Relaxed structures: Cs2CrBr6

A uniaxial stress strained Cs2CrBr6 along [110]. Positive strain is tensile. Indices refer to the conventional cell of the ordered crystal (Fm-3m). The atoms and the rest of the lattice relaxed, so that the only stress is the imposed one.

Cs2CrBr6 (Fm-3m), spin-polarized, relaxed in r2SCAN (VASP):
{"group": "Fm-3m", "cell": {"a": 10.725}, "sites": [["Br", "24e", 0, 0, 0.2332], ["Cr", "4a", 0, 0, 0], ["Cs", "8c", 0.25, 0.25, 0.25]]}

Cs2CrBr6 (Fm-3m), spin-polarized, relaxed in PBEsol (Quantum ESPRESSO):
{"group": "Fm-3m", "cell": {"a": 10.49}, "sites": [["Br", "24e", 0, 0, 0.234], ["Cr", "4a", 0, 0, 0], ["Cs", "8c", 0.25, 0.25, 0.25]]}

Cs2CrBr6 (Fm-3m), spin-polarized, relaxed in optB88-vdW (SIESTA):
{"group": "Fm-3m", "cell": {"a": 10.422}, "sites": [["Br", "24e", 0, 0, 0.2398], ["Cr", "4a", 0, 0, 0], ["Cs", "8c", 0.25, 0.25, 0.25]]}

Cs2CrBr6 (Fm-3m), +1% uniaxial strain along [110], spin-polarized, relaxed in r2SCAN (VASP):
{"group": "Immm", "cell": {"a": 7.603, "b": 7.657, "c": 10.622}, "sites": [["Br", "4i", 0, 0, 0.2352], ["Br", "8n", 0.2326, 0.2313, 0], ["Cr", "2a", 0, 0, 0], ["Cs", "4j", 0, 0.5, 0.2494]]}

Cs2CrBr6 (Fm-3m), +1% uniaxial strain along [110], spin-polarized, relaxed in PBEsol (Quantum ESPRESSO):
{"group": "Immm", "cell": {"a": 7.428, "b": 7.491, "c": 10.409}, "sites": [["Br", "4i", 0, 0, 0.2356], ["Br", "8n", 0.2337, 0.2319, 0], ["Cr", "2a", 0, 0, 0], ["Cs", "4j", 0, 0.5, 0.2492]]}

Cs2CrBr6 (Fm-3m), +1% uniaxial strain along [110], spin-polarized, relaxed in optB88-vdW (SIESTA):
{"group": "Immm", "cell": {"a": 7.377, "b": 7.443, "c": 10.344}, "sites": [["Br", "4i", 0, 0, 0.2415], ["Br", "8n", 0.2394, 0.238, 0], ["Cr", "2a", 0, 0, 0], ["Cs", "4j", 0, 0.5, 0.2493]]}

Cs2CrBr6 (Fm-3m), +2% uniaxial strain along [110], spin-polarized, relaxed in r2SCAN (VASP):
{"group": "Immm", "cell": {"a": 7.616, "b": 7.732, "c": 10.533}, "sites": [["Br", "4i", 0, 0, 0.2369], ["Br", "8n", 0.2322, 0.2294, 0], ["Cr", "2a", 0, 0, 0], ["Cs", "4j", 0, 0.5, 0.2486]]}

Cs2CrBr6 (Fm-3m), +2% uniaxial strain along [110], spin-polarized, relaxed in PBEsol (Quantum ESPRESSO):
{"group": "Immm", "cell": {"a": 7.442, "b": 7.565, "c": 10.319}, "sites": [["Br", "4i", 0, 0, 0.2374], ["Br", "8n", 0.2333, 0.2299, 0], ["Cr", "2a", 0, 0, 0], ["Cs", "4j", 0, 0.5, 0.2485]]}

Cs2CrBr6 (Fm-3m), +2% uniaxial strain along [110], spin-polarized, relaxed in optB88-vdW (SIESTA):
{"group": "Immm", "cell": {"a": 7.385, "b": 7.517, "c": 10.267}, "sites": [["Br", "4i", 0, 0, 0.2431], ["Br", "8n", 0.2391, 0.236, 0], ["Cr", "2a", 0, 0, 0], ["Cs", "4j", 0, 0.5, 0.2485]]}

Cs2CrBr6 (Fm-3m), +3% uniaxial strain along [110], spin-polarized, relaxed in r2SCAN (VASP):
{"group": "Immm", "cell": {"a": 7.626, "b": 7.808, "c": 10.449}, "sites": [["Br", "4i", 0, 0, 0.2386], ["Br", "8n", 0.2319, 0.2274, 0], ["Cr", "2a", 0, 0, 0], ["Cs", "4j", 0, 0.5, 0.2477]]}

Cs2CrBr6 (Fm-3m), +3% uniaxial strain along [110], spin-polarized, relaxed in PBEsol (Quantum ESPRESSO):
{"group": "Immm", "cell": {"a": 7.449, "b": 7.64, "c": 10.244}, "sites": [["Br", "4i", 0, 0, 0.2389], ["Br", "8n", 0.2332, 0.228, 0], ["Cr", "2a", 0, 0, 0], ["Cs", "4j", 0, 0.5, 0.2476]]}

Cs2CrBr6 (Fm-3m), +3% uniaxial strain along [110], spin-polarized, relaxed in optB88-vdW (SIESTA):
{"group": "Immm", "cell": {"a": 7.395, "b": 7.59, "c": 10.186}, "sites": [["Br", "4i", 0, 0, 0.2448], ["Br", "8n", 0.2388, 0.2341, 0], ["Cr", "2a", 0, 0, 0], ["Cs", "4j", 0, 0.5, 0.2477]]}

Cs2CrBr6 (Fm-3m), +3% uniaxial strain along [110], other dimensions held, spin-polarized, relaxed in r2SCAN (VASP):
{"group": "Immm", "cell": {"a": 7.581, "b": 7.808, "c": 10.721}, "sites": [["Br", "4i", 0, 0, 0.2332], ["Br", "8n", 0.233, 0.2275, 0], ["Cr", "2a", 0, 0, 0], ["Cs", "4j", 0, 0.5, 0.2474]]}

Cs2CrBr6 (Fm-3m), +3% uniaxial strain along [110], other dimensions held, spin-polarized, relaxed in PBEsol (Quantum ESPRESSO):
{"group": "Immm", "cell": {"a": 7.417, "b": 7.64, "c": 10.489}, "sites": [["Br", "4i", 0, 0, 0.2339], ["Br", "8n", 0.2339, 0.2278, 0], ["Cr", "2a", 0, 0, 0], ["Cs", "4j", 0, 0.5, 0.2474]]}

Cs2CrBr6 (Fm-3m), +3% uniaxial strain along [110], other dimensions held, spin-polarized, relaxed in optB88-vdW (SIESTA):
{"group": "Immm", "cell": {"a": 7.369, "b": 7.59, "c": 10.422}, "sites": [["Br", "4i", 0, 0, 0.24], ["Br", "8n", 0.2395, 0.2343, 0], ["Cr", "2a", 0, 0, 0], ["Cs", "4j", 0, 0.5, 0.2476]]}
